Relaxed structures: Cu

In pure Cu, every Cu atom was replaced by Fe, Pt or Au. Each began in the structure of Cu, and the atoms and the lattice relaxed within its symmetry.

Cu (Fm-3m), relaxed in TPSS (VASP):
{"group": "Fm-3m", "cell": {"a": 3.574}, "sites": [["Cu", "4a", 0, 0, 0]]}
